Relaxed structures: MgLaCu2

In MgLaCu2, every La atom was replaced by Sc, Sr or Y. Each began in the structure of MgLaCu2, and the atoms and the lattice relaxed within its symmetry.

MgLaCu2 (P63/mmc), relaxed in MS-B86bl (VASP):
{"group": "P6_3/mmc", "cell": {"a": 4.539, "c": 9.369}, "sites": [["Cu", "4f", "1/3", "2/3", 0.5578], ["La", "2c", "1/3", "2/3", 0.25], ["Mg", "2a", 0, 0, 0]]}

MgScCu2 (P63/mmc), relaxed in MS-B86bl (VASP):
{"group": "P6_3/mmc", "cell": {"a": 4.426, "c": 7.918}, "sites": [["Cu", "4f", "1/3", "2/3", 0.5915], ["Mg", "2a", 0, 0, 0], ["Sc", "2c", "1/3", "2/3", 0.25]]}

MgSrCu2 (P63/mmc), relaxed in MS-B86bl (VASP):
{"group": "P6_3/mmc", "cell": {"a": 4.477, "c": 10.812}, "sites": [["Cu", "4f", "1/3", "2/3", 0.5362], ["Mg", "2a", 0, 0, 0], ["Sr", "2c", "1/3", "2/3", 0.25]]}

MgYCu2 (P63/mmc), relaxed in MS-B86bl (VASP):
{"group": "P6_3/mmc", "cell": {"a": 4.525, "c": 8.441}, "sites": [["Cu", "4f", "1/3", "2/3", 0.5872], ["Mg", "2a", 0, 0, 0], ["Y", "2c", "1/3", "2/3", 0.25]]}

MgSrCu2 (P63/mmc), held on the lattice of MgLaCu2, relaxed in r2SCAN (our DFT code):
{"group": "P6_3/mmc", "cell": {"a": 4.538, "c": 9.384}, "sites": [["Cu", "4f", "1/3", "2/3", 0.5514], ["Mg", "2a", 0, 0, 0], ["Sr", "2c", "1/3", "2/3", 0.25]]}

MgSrCu2 (P63/mmc), held on the lattice of MgLaCu2, relaxed in PBEsol (our DFT code):
{"group": "P6_3/mmc", "cell": {"a": 4.571, "c": 8.823}, "sites": [["Cu", "4f", "1/3", "2/3", 0.5704], ["Mg", "2a", 0, 0, 0], ["Sr", "2c", "1/3", "2/3", 0.25]]}

MgSrCu2 (P63/mmc), held on the lattice of MgLaCu2, relaxed in MS-B86bl (VASP):
{"group": "P6_3/mmc", "cell": {"a": 4.539, "c": 9.371}, "sites": [["Cu", "4f", "1/3", "2/3", 0.5513], ["Mg", "2a", 0, 0, 0], ["Sr", "2c", "1/3", "2/3", 0.25]]}
